Relaxed structures from a DFT study of SiGe (F-43m) with In on 6.25% of the Si sites (1.5×10²¹ cm⁻³); ordered alloy, periodic array of neutral dopants, at the undoped r2SCAN lattice

They can include metastable forms, forms that only their symmetry keeps from distorting, and reference structures, such as a clean host or a free molecule. Many lattices were held, and may come from another functional.

A doped cell (Ge16InSi15), relaxed in r2SCAN on the undoped crystal's lattice:
{"group": "I-43m", "cell": {"a": 11.094}, "sites": [["Ge", "8c", 0.1328, 0.1328, 0.8672], ["Ge", "24g", 0.1233, 0.1233, 0.3746], ["In", "2a", 0, 0, 0], ["Si", "6b", 0, 0, 0.5], ["Si", "24g", 0.0012, 0.2521, 0.7479]]}
